Orthorhombic Mg3HgSe2Te2 from first principles

Mg3HgSe2Te2 was modelled from Pb3SnSe2Te2 (Pmmm; itself made from PbSe by substitution) by replacing Pb by Mg, then replacing Sn by Hg.

How was it computed?
VASP relaxed the cell in r2SCAN, with PBE PAW potentials (Mg, Se, Te, Hg), a 450 eV cutoff, Gaussian smearing of 0.1 eV. A copy was also relaxed with PBEsol (VASP), the machine-learned potential PET-OMat-S and MS2 (VASP).

Computing times, on virtual CPUs of a shared server
Method | k-points | One run
r2SCAN (VASP) | 9×6×5 | not given
r2SCAN (GPAW) | 9×6×5 | 4.7 min on 8 CPUs
PBEsol (VASP) | 9×6×5 | not given
MS2 (VASP) | 9×6×5 | not given
HSEsol (VASP) | 5×4×3 | not given
PET-OMat-S | n/a | under 1 s on 1 CPU
One run is the wall time to compute the 8-atom cell from scratch, at fixed geometry with those k-points, plus any analysis of its bands, orbitals and charges, which differs between methods.

A machine-learned potential finds that this structure, once disturbed, distorts and gains at least 44 meV per atom. The density of states is a broadened average over interpolated bands, and can be 20% or more from the value at the Fermi level itself. The orbitals' densities at the program's own Fermi level add up to more than the r2SCAN density of states. Two such values in three are over 10% too low, and some by half.

Where are the atoms?
The crystal is orthorhombic (Pmmm). Its primitive cell in extended XYZ format, in Å:
8
Lattice="0 0 -4.1291 0 5.6969 0 8.2927 0 0" pbc="T T T"
Se 2.218 0 -2.065
Se 6.074 0 -2.065
Hg 0 0 0
Te 0 2.848 0
Te 4.146 2.848 0
Mg 2.119 2.848 -2.065
Mg 4.146 0 0
Mg 6.174 2.848 -2.065

What is known of its stability?
At 0 K, PET-OMat-S finds it unstable, with imaginary vibration at the zone centre (down to 35i cm⁻¹).

What does the calculation predict?
Method | Formation energy (eV/atom) | Volume per atom (Å³) | Bulk modulus (GPa) | Density of states at E_F (states/eV per atom)
r2SCAN | −0.848 | 24.38 | n/a | 0.12
PBEsol | −0.718 | 23.87 | 57 | 0.18
PET-OMat-S | −0.697 | 24.97 | 50 | n/a
MS2 | −0.770 | 23.98 | n/a | 0.14

It has no band gap in r2SCAN, and the states at the Fermi level are mainly Se p and Te p.